Relaxed structures: InGa3O6

In InGa3O6, every Ga atom was replaced by Al or Sc. Each began in the structure of InGa3O6, and the atoms and the lattice relaxed within its symmetry.

InGa3O6 (Cm), relaxed in PBEsol (Quantum ESPRESSO) (doubtful):
{"group": "Cm", "cell": {"a": 11.369, "b": 3.156, "c": 6.688, "beta": 107.67}, "sites": [["Ga", "2a", 0.1124, 0, 0.8244], ["Ga", "2a", 0.1452, 0.5, 0.3924], ["Ga", "2a", 0.3486, 0, 0.6808], ["In", "2a", 0.3585, 0.5, 0.1634], ["O", "2a", 0.0235, 0.5, 0.759], ["O", "2a", 0.1581, 0, 0.5642], ["O", "2a", 0.2129, 0, 0.0963], ["O", "2a", 0.3199, 0.5, 0.4582], ["O", "2a", 0.3314, 0.5, 0.8398], ["O", "2a", 0.4895, 0, 0.2216]]}

InSc3O6 (Cm), relaxed in PBEsol (Quantum ESPRESSO) (doubtful):
{"group": "Cm", "cell": {"a": 11.875, "b": 3.17, "c": 6.762, "beta": 106.77}, "sites": [["In", "2a", 0.3618, 0.5, 0.1766], ["O", "2a", 0.0297, 0.5, 0.7917], ["O", "2a", 0.1601, 0, 0.528], ["O", "2a", 0.2054, 0, 0.1444], ["O", "2a", 0.2882, 0.5, 0.8491], ["O", "2a", 0.3419, 0.5, 0.4801], ["O", "2a", 0.4763, 0, 0.2044], ["Sc", "2a", 0.1349, 0, 0.8196], ["Sc", "2a", 0.149, 0.5, 0.3304], ["Sc", "2a", 0.3528, 0, 0.6757]]}

InAl3O6 (Cm), held on the lattice of InGa3O6, relaxed in PBEsol (Quantum ESPRESSO):
{"group": "Cm", "cell": {"a": 11.371, "b": 3.157, "c": 6.691, "beta": 107.7}, "sites": [["Al", "2a", 0.0727, 0, 0.8285], ["Al", "2a", 0.1272, 0.5, 0.4715], ["Al", "2a", 0.35, 0, 0.6501], ["In", "2a", 0.35, 0.5, 0.15], ["O", "2a", 0.0243, 0.5, 0.6892], ["O", "2a", 0.1757, 0, 0.6108], ["O", "2a", 0.2119, 0, 0.0394], ["O", "2a", 0.2977, 0.5, 0.4528], ["O", "2a", 0.4024, 0.5, 0.8472], ["O", "2a", 0.4881, 0, 0.2606]]}
